Relaxed structures: Sc2SeTe2

One point defect at a time was put into a sheet of Sc2SeTe2: Se vacancy; Te vacancy (6-fold site); Se-on-Te antisite (6-fold site). The perfect cell has 35 atoms. Its lattice was held, and the atoms relaxed.

A neutral Se vacancy in a sheet of Sc2SeTe2, 35-atom cell, spin-polarized, relaxed in PBEsol (VASP):
34
Lattice="8.0116 6.9382 0 -10.0145 3.4691 0 0 0 20.2414" pbc="T T F"
Te -3.999 2.302 6.802
Te -0.013 2.288 6.768
Te -6.024 5.806 6.768
Te -2.003 5.782 6.818
Te 2.009 5.793 6.802
Te 5.996 5.781 6.802
Te 0.029 9.252 6.768
Sc -8.012 4.625 8.342
Sc -1.993 1.137 8.399
Sc -4.054 4.636 8.359
Sc 0.015 4.579 8.359
Sc 3.984 4.626 8.399
Sc -1.97 8.131 8.359
Sc 2.015 8.113 8.399
Te -2.075 3.51 10.239
Te 0.001 6.856 10.239
Te -3.935 6.98 10.239
Te 1.995 3.43 10.318
Te -9.977 3.481 10.318
Te -6.038 3.496 10.318
Te 4.006 6.938 10.301
Sc -0.211 2.424 12.04
Sc -5.807 5.909 12.04
Sc 0.009 9.013 12.04
Sc -4.044 2.319 12.211
Sc 2.016 5.746 12.211
Sc -2.003 5.782 12.243
Sc 6.033 5.812 12.211
Se -2.002 1.187 13.449
Se 4.032 4.61 13.449
Se 1.976 8.08 13.449
Se -4.041 4.646 13.456
Se 0 4.585 13.456
Se -1.968 8.115 13.456

A neutral Te vacancy (6-fold site) in a sheet of Sc2SeTe2, 35-atom cell, relaxed in PBEsol (VASP):
34
Lattice="8.0116 6.9382 0 -10.0145 3.4691 0 0 0 20.2414" pbc="T T F"
Te -3.998 2.316 6.794
Te -0.002 2.293 6.818
Te -6.009 5.773 6.794
Te -2.01 5.787 6.794
Te 2.003 5.782 6.772
Te 6.027 5.79 6.818
Te -0.016 9.262 6.818
Sc -2.023 1.168 8.378
Sc -7.992 4.637 8.378
Sc -4.006 4.625 8.396
Sc 0.004 4.626 8.365
Sc 4.004 4.629 8.365
Sc -2.003 8.072 8.378
Sc 2.001 8.091 8.365
Te -1.989 3.447 10.266
Te 1.989 3.447 10.259
Te -6.034 3.468 10.266
Te 4.032 6.937 10.259
Te -3.994 6.961 10.266
Te -0.012 6.961 10.259
Sc -4.004 2.311 12.202
Sc -0.003 2.364 12.194
Sc -6.011 5.781 12.202
Sc -2.003 5.784 12.202
Sc 2.003 5.782 12.176
Sc 5.966 5.754 12.194
Sc 0.045 9.228 12.194
Se -1.978 1.138 13.364
Se -8.039 4.613 13.364
Se -4.006 4.625 13.423
Se 0.003 4.64 13.431
Se 3.992 4.621 13.431
Se -2 8.125 13.364
Se 2.014 8.085 13.431

A neutral Se-on-Te antisite (6-fold site) in a sheet of Sc2SeTe2, 35-atom cell, relaxed in PBEsol (VASP):
35
Lattice="8.0116 6.9382 0 -10.0145 3.4691 0 0 0 20.2414" pbc="T T F"
Te -3.943 2.276 6.815
Te -0.005 2.296 6.816
Te -6.072 5.746 6.815
Te 2.003 5.782 6.77
Te 6.026 5.786 6.816
Te -2.002 5.855 6.815
Te -0.012 9.264 6.816
Sc -4.006 4.625 8.325
Sc -0.009 4.634 8.35
Sc 4.003 4.613 8.35
Sc 2.015 8.098 8.35
Sc -1.942 1.119 8.457
Sc -8.075 4.592 8.457
Sc -2.001 8.166 8.457
Se 0 0 10.262
Te -5.991 3.478 10.263
Te -2.019 3.48 10.263
Te 2.005 3.488 10.267
Te -4.007 6.919 10.263
Te 0.016 6.927 10.267
Te 3.988 6.93 10.267
Sc -0.003 2.256 12.11
Sc 6.059 5.807 12.11
Sc -0.047 9.282 12.11
Sc -4.017 2.308 12.215
Sc -6.007 5.794 12.215
Sc -1.993 5.774 12.215
Sc 2.003 5.782 12.242
Se -1.989 1.143 13.386
Se -8.03 4.62 13.386
Se -4.006 4.625 13.429
Se -0.001 4.561 13.393
Se 4.062 4.657 13.393
Se -1.998 8.114 13.386
Se 1.948 8.128 13.393
